K2LiGaP2 (Ibam)

This crystal was derived from K2LiAlP2 (Ibam) by replacing Al by Ga.

We optimised the atoms and lattice with plane-wave PBEsol in VASP, keeping the symmetry. We then ran the hybrid HSE06 (VASP) on the result. For comparison we relaxed it with the machine-learned potential PET-OMAD-S and r2SCAN (VASP).

Computing times, on virtual CPUs of a shared Intel Xeon server
Method | k-points | One run
PBEsol (VASP) | 4×4×4 | 5.1 min on 1 CPU
r2SCAN (VASP) | 4×4×4 | 2.9 min on 4 CPUs
HSE06 (VASP) | 3×3×3 | 5.3 min on 16 CPUs
PET-OMAD-S | n/a | under 1 s on 1 CPU
One run is the wall time to compute the 12-atom cell from scratch, at fixed geometry with those k-points, plus any analysis of its bands, orbitals and charges, which differs between methods. Semilocal runs correct the energies, forces and stresses of HSE06 (VASP) for a coarse k-mesh, and a single run's time leaves them out.

The formation energy's elemental references include orthorhombic P. The HSE06 k-mesh is coarse, which can put its gap about 0.05 eV off.

Property | Method and value
Band gap (eV) | PBEsol gives 1.50, HSE06 gives 2.31, r2SCAN gives 1.87
Formation energy (eV/atom) | PBEsol gives −0.559, PET-OMAD-S gives −0.563, r2SCAN gives −0.683
Volume per atom (Å³) | PBEsol gives 22.66, PET-OMAD-S gives 22.67, r2SCAN gives 23.13
Mean static permittivity | PBEsol gives 11.9
Bulk modulus (GPa) | PBEsol gives 29, PET-OMAD-S gives 28
Mean electronic permittivity | PBEsol gives 6.72
Shear modulus (GPa) | PBEsol gives 20, PET-OMAD-S gives 21

In PBEsol the gap is indirect; the valence edge is mainly P p; the conduction edge is mainly Ga s and P p. r2SCAN-L in the program VASP has no result, as it failed a test of convergence.

At 0 K, PBEsol finds no imaginary vibration at the zone centre.

data_K2LiGaP2
_symmetry_space_group_name_H-M 'Ibam'
_symmetry_Int_Tables_number 72
_cell_length_a 6.068
_cell_length_b 14.644
_cell_length_c 6.121
_cell_angle_alpha 90
_cell_angle_beta 90
_cell_angle_gamma 90
loop_
_atom_site_label
_atom_site_fract_x
_atom_site_fract_y
_atom_site_fract_z
Li1 0 0 0.25
Ga1 0 0.5 0.25
P1 0.2763 0.0904 0
K1 0.2675 0.328 0